Relaxed structures: Cs2UO4

Films of Cs2UO4 with (100) faces were cut to different thicknesses. Each has the bulk's composition, and bare surfaces. The in-plane lattice was held at the bulk's, and all atoms relaxed.

Cs2UO4 (I4/mmm), relaxed in HSE06 (VASP):
{"group": "I4/mmm", "cell": {"a": 4.396, "c": 15.097}, "sites": [["Cs", "4e", 0, 0, 0.3466], ["O", "4c", 0, 0.5, 0], ["O", "4e", 0, 0, 0.1259], ["U", "2a", 0, 0, 0]]}

The (100) surface of Cs2UO4 (I4/mmm), 4.4 Å film, relaxed in HSE06 (VASP):
14
Lattice="15.1069 0 0 0 4.3959 0 0 0 15.1824" pbc="T T F"
Cs 2.245 2.198 6.266
Cs 12.862 2.198 6.266
O 0 0 6.356
O 7.553 0 6.787
O 5.671 2.198 6.779
U 7.553 2.198 6.832
O 9.436 2.198 6.779
U 0 0 8.35
O 1.883 0 8.403
O 13.224 0 8.403
O 0 2.198 8.395
O 7.553 2.198 8.826
Cs 5.308 0 8.917
Cs 9.799 0 8.917

The (100) surface of Cs2UO4 (I4/mmm), 4.4 Å film, relaxed in PBEsol (VASP):
14
Lattice="14.8544 0 0 0 4.3649 0 0 0 15.1824" pbc="T T F"
Cs 2.257 2.182 6.31
Cs 12.598 2.182 6.31
O 0 0 6.371
O 7.427 0 6.826
O 5.509 2.182 6.784
U 7.427 2.182 6.819
O 9.345 2.182 6.784
U 0 0 8.363
O 1.918 0 8.399
O 12.937 0 8.399
O 0 2.182 8.356
O 7.427 2.182 8.811
Cs 5.171 0 8.872
Cs 9.684 0 8.872

The (100) surface of Cs2UO4 (I4/mmm), 4.4 Å film, relaxed in r2SCAN (VASP):
14
Lattice="15.0147 0 0 0 4.3933 0 0 0 15.1824" pbc="T T F"
Cs 2.3 2.197 6.289
Cs 12.715 2.197 6.289
O 0 0 6.367
O 7.507 0 6.8
O 5.592 2.197 6.77
U 7.507 2.197 6.821
O 9.423 2.197 6.77
U 0 0 8.361
O 1.916 0 8.413
O 13.099 0 8.413
O 0 2.197 8.383
O 7.507 2.197 8.816
Cs 5.207 0 8.893
Cs 9.807 0 8.893

The (100) surface of Cs2UO4 (I4/mmm), 6.5 Å film, relaxed in HSE06 (VASP):
21
Lattice="15.1069 0 0 0 4.3959 0 0 0 17.3648" pbc="T T F"
O 7.553 0 6.451
Cs 2.073 2.198 6.472
O 5.721 2.198 6.491
O 9.386 2.198 6.491
Cs 13.034 2.198 6.472
U 7.553 2.198 6.55
O 0 0 6.68
U 0 0 8.682
O 2.051 0 8.682
Cs 5.01 0 8.682
Cs 10.096 0 8.682
O 13.056 0 8.682
O 0 2.198 8.682
O 7.553 2.198 8.682
O 0 0 10.684
U 7.553 2.198 10.815
O 7.553 0 10.914
Cs 2.073 2.198 10.893
O 5.721 2.198 10.874
O 9.386 2.198 10.874
Cs 13.034 2.198 10.893

The (100) surface of Cs2UO4 (I4/mmm), 6.5 Å film, relaxed in PBEsol (VASP):
21
Lattice="14.8544 0 0 0 4.3649 0 0 0 17.3648" pbc="T T F"
O 7.427 0 6.517
Cs 2.064 2.182 6.492
O 5.565 2.182 6.507
O 9.29 2.182 6.507
Cs 12.791 2.182 6.492
U 7.427 2.182 6.557
O 0 0 6.661
U 0 0 8.682
O 2.063 0 8.682
Cs 4.938 0 8.682
Cs 9.916 0 8.682
O 12.792 0 8.682
O 0 2.182 8.682
O 7.427 2.182 8.682
O 0 0 10.704
O 7.427 0 10.848
U 7.427 2.182 10.808
Cs 2.064 2.182 10.873
O 5.565 2.182 10.858
O 9.29 2.182 10.858
Cs 12.791 2.182 10.873

The (100) surface of Cs2UO4 (I4/mmm), 6.5 Å film, relaxed in r2SCAN (VASP):
21
Lattice="15.0147 0 0 0 4.3933 0 0 0 17.3648" pbc="T T F"
O 7.507 0 6.481
Cs 2.096 2.197 6.465
O 5.65 2.197 6.48
U 7.507 2.197 6.543
O 9.364 2.197 6.48
Cs 12.919 2.197 6.465
O 0 0 6.659
U 0 0 8.682
O 2.068 0 8.682
Cs 4.978 0 8.682
Cs 10.037 0 8.682
O 12.947 0 8.682
O 0 2.197 8.682
O 7.507 2.197 8.682
O 0 0 10.706
U 7.507 2.197 10.822
O 7.507 0 10.884
Cs 2.096 2.197 10.899
O 5.65 2.197 10.885
O 9.364 2.197 10.885
Cs 12.919 2.197 10.899

The (100) surface of Cs2UO4 (I4/mmm), 8.7 Å film, relaxed in HSE06 (VASP):
28
Lattice="15.1069 0 0 0 4.3959 0 0 0 19.5472" pbc="T T F"
Cs 2.118 2.198 6.348
Cs 12.989 2.198 6.348
O 7.553 0 6.513
O 5.708 2.198 6.527
O 9.399 2.198 6.527
O 0 0 6.558
U 7.553 2.198 6.605
U 0 0 8.579
O 1.944 0 8.585
O 13.163 0 8.585
O 0 2.198 8.592
Cs 5.192 0 8.744
Cs 9.915 0 8.744
O 7.553 2.198 8.696
Cs 2.362 2.198 10.803
Cs 12.745 2.198 10.803
O 0 0 10.851
O 7.553 0 10.955
O 5.609 2.198 10.962
U 7.553 2.198 10.968
O 9.498 2.198 10.962
U 0 0 12.942
O 1.846 0 13.02
O 13.261 0 13.02
O 0 2.198 13.034
O 7.553 2.198 12.99
Cs 5.435 0 13.199
Cs 9.672 0 13.199

The (100) surface of Cs2UO4 (I4/mmm), 8.7 Å film, relaxed in PBEsol (VASP):
28
Lattice="14.8544 0 0 0 4.3649 0 0 0 19.5472" pbc="T T F"
Cs 2.14 2.182 6.406
Cs 12.715 2.182 6.406
O 0 0 6.565
O 7.427 0 6.591
O 5.55 2.182 6.55
U 7.427 2.182 6.62
O 9.304 2.182 6.55
U 0 0 8.586
O 1.978 0 8.586
O 12.876 0 8.586
O 0 2.182 8.595
O 7.427 2.182 8.707
Cs 5.085 0 8.759
Cs 9.769 0 8.759
O 0 0 10.84
Cs 2.342 2.182 10.789
Cs 12.512 2.182 10.789
O 7.427 0 10.952
O 5.449 2.182 10.961
U 7.427 2.182 10.962
O 9.405 2.182 10.961
U 0 0 12.927
O 1.877 0 12.997
O 12.977 0 12.997
O 0 2.182 12.956
O 7.427 2.182 12.983
Cs 5.287 0 13.141
Cs 9.567 0 13.141

The (100) surface of Cs2UO4 (I4/mmm), 8.7 Å film, relaxed in r2SCAN (VASP):
28
Lattice="15.0147 0 0 0 4.3933 0 0 0 19.5472" pbc="T T F"
Cs 2.178 2.197 6.375
Cs 12.836 2.197 6.375
O 7.507 0 6.537
O 5.633 2.197 6.513
O 9.382 2.197 6.513
O 0 0 6.559
U 7.507 2.197 6.593
U 0 0 8.582
O 1.974 0 8.589
O 13.04 0 8.589
O 0 2.197 8.603
Cs 5.13 0 8.741
Cs 9.884 0 8.741
O 7.507 2.197 8.685
Cs 2.377 2.197 10.807
Cs 12.638 2.197 10.807
O 0 0 10.863
O 7.507 0 10.944
O 5.533 2.197 10.958
U 7.507 2.197 10.965
O 9.482 2.197 10.958
U 0 0 12.954
O 1.874 0 13.035
O 13.14 0 13.035
O 0 2.197 13.01
O 7.507 2.197 12.989
Cs 5.329 0 13.173
Cs 9.686 0 13.173

The (100) surface of Cs2UO4 (I4/mmm), 10.9 Å film, relaxed in HSE06 (VASP):
35
Lattice="15.1069 0 0 0 4.3959 0 0 0 21.7296" pbc="T T F"
Cs 2.059 2.198 6.397
Cs 13.048 2.198 6.397
O 7.553 0 6.45
O 5.712 2.198 6.473
U 7.553 2.198 6.541
O 9.395 2.198 6.473
O 0 0 6.627
O 1.96 0 8.631
Cs 5.104 0 8.64
Cs 10.003 0 8.64
O 13.147 0 8.631
O 0 2.198 8.641
O 7.553 2.198 8.642
U 0 0 8.658
O 0 0 10.865
O 7.553 0 10.865
Cs 2.255 2.198 10.865
O 5.671 2.198 10.865
U 7.553 2.198 10.865
O 9.436 2.198 10.865
Cs 12.852 2.198 10.865
U 0 0 13.072
O 1.96 0 13.099
Cs 5.104 0 13.089
Cs 10.003 0 13.089
O 13.147 0 13.099
O 0 2.198 13.089
O 7.553 2.198 13.088
O 0 0 15.103
U 7.553 2.198 15.189
O 7.553 0 15.279
Cs 2.059 2.198 15.332
O 5.712 2.198 15.257
O 9.395 2.198 15.257
Cs 13.048 2.198 15.332

The (100) surface of Cs2UO4 (I4/mmm), 10.9 Å film, relaxed in PBEsol (VASP):
35
Lattice="14.8544 0 0 0 4.3649 0 0 0 21.7296" pbc="T T F"
O 7.427 0 6.53
Cs 2.074 2.182 6.454
O 5.555 2.182 6.502
O 9.299 2.182 6.502
Cs 12.78 2.182 6.454
O 0 0 6.637
U 7.427 2.182 6.561
O 1.993 0 8.636
O 12.862 0 8.636
U 0 0 8.669
Cs 5.005 0 8.666
Cs 9.849 0 8.666
O 0 2.182 8.652
O 7.427 2.182 8.659
O 0 0 10.865
O 7.427 0 10.865
Cs 2.245 2.182 10.865
O 5.51 2.182 10.865
U 7.427 2.182 10.865
O 9.344 2.182 10.865
Cs 12.609 2.182 10.865
U 0 0 13.061
O 1.993 0 13.094
Cs 5.005 0 13.063
Cs 9.849 0 13.063
O 12.862 0 13.094
O 0 2.182 13.077
O 7.427 2.182 13.071
O 0 0 15.092
O 7.427 0 15.2
O 5.555 2.182 15.227
U 7.427 2.182 15.169
O 9.299 2.182 15.227
Cs 2.074 2.182 15.276
Cs 12.78 2.182 15.276

The (100) surface of Cs2UO4 (I4/mmm), 10.9 Å film, relaxed in r2SCAN (VASP):
35
Lattice="15.0147 0 0 0 4.3933 0 0 0 21.7296" pbc="T T F"
Cs 2.107 2.197 6.409
Cs 12.908 2.197 6.409
O 7.507 0 6.482
O 5.639 2.197 6.467
U 7.507 2.197 6.536
O 9.375 2.197 6.467
O 0 0 6.618
O 1.992 0 8.623
Cs 5.044 0 8.649
Cs 9.971 0 8.649
O 13.023 0 8.623
O 0 2.197 8.642
O 7.507 2.197 8.642
U 0 0 8.653
O 0 0 10.865
O 7.507 0 10.865
Cs 2.278 2.197 10.865
O 5.596 2.197 10.865
U 7.507 2.197 10.865
O 9.418 2.197 10.865
Cs 12.737 2.197 10.865
U 0 0 13.076
O 1.992 0 13.107
Cs 5.044 0 13.081
Cs 9.971 0 13.081
O 13.023 0 13.107
O 0 2.197 13.087
O 7.507 2.197 13.088
O 0 0 15.112
O 7.507 0 15.247
U 7.507 2.197 15.193
Cs 2.107 2.197 15.321
O 5.639 2.197 15.263
O 9.375 2.197 15.263
Cs 12.908 2.197 15.321
